Relaxed structures: GeSb2Se2Te2

Hydrostatic pressure was applied to GeSb2Se2Te2. The atoms and the lattice relaxed at each pressure.

GeSb2Se2Te2 (I-4m2), at 1 GPa, relaxed in r2SCAN (VASP):
{"group": "I-4m2", "cell": {"a": 5.896, "c": 11.243}, "sites": [["Ge", "2a", 0, 0, 0], ["Sb", "2b", 0, 0, 0.5], ["Sb", "2d", 0, 0.5, 0.75], ["Se", "4e", 0, 0, 0.2469], ["Te", "4f", 0, 0.5, 0.0206]]}

GeSb2Se2Te2 (I-4m2), at 1 GPa, relaxed in LDA (VASP):
{"group": "I-4m2", "cell": {"a": 5.809, "c": 11.023}, "sites": [["Ge", "2a", 0, 0, 0], ["Sb", "2b", 0, 0, 0.5], ["Sb", "2d", 0, 0.5, 0.75], ["Se", "4e", 0, 0, 0.2453], ["Te", "4f", 0, 0.5, 0.0258]]}

GeSb2Se2Te2 (I-4m2), at 2 GPa, relaxed in r2SCAN (VASP):
{"group": "I-4m2", "cell": {"a": 5.865, "c": 11.166}, "sites": [["Ge", "2a", 0, 0, 0], ["Sb", "2b", 0, 0, 0.5], ["Sb", "2d", 0, 0.5, 0.75], ["Se", "4e", 0, 0, 0.2465], ["Te", "4f", 0, 0.5, 0.0223]]}

GeSb2Se2Te2 (I-4m2), at 2 GPa, relaxed in LDA (VASP):
{"group": "I-4m2", "cell": {"a": 5.78, "c": 10.95}, "sites": [["Ge", "2a", 0, 0, 0], ["Sb", "2b", 0, 0, 0.5], ["Sb", "2d", 0, 0.5, 0.75], ["Se", "4e", 0, 0, 0.245], ["Te", "4f", 0, 0.5, 0.0277]]}

GeSb2Se2Te2 (I-4m2), at 4 GPa, relaxed in r2SCAN (VASP):
{"group": "I-4m2", "cell": {"a": 5.808, "c": 11.027}, "sites": [["Ge", "2a", 0, 0, 0], ["Sb", "2b", 0, 0, 0.5], ["Sb", "2d", 0, 0.5, 0.75], ["Se", "4e", 0, 0, 0.2459], ["Te", "4f", 0, 0.5, 0.0255]]}

GeSb2Se2Te2 (I-4m2), at 4 GPa, relaxed in LDA (VASP):
{"group": "I-4m2", "cell": {"a": 5.728, "c": 10.823}, "sites": [["Ge", "2a", 0, 0, 0], ["Sb", "2b", 0, 0, 0.5], ["Sb", "2d", 0, 0.5, 0.75], ["Se", "4e", 0, 0, 0.2446], ["Te", "4f", 0, 0.5, 0.0313]]}
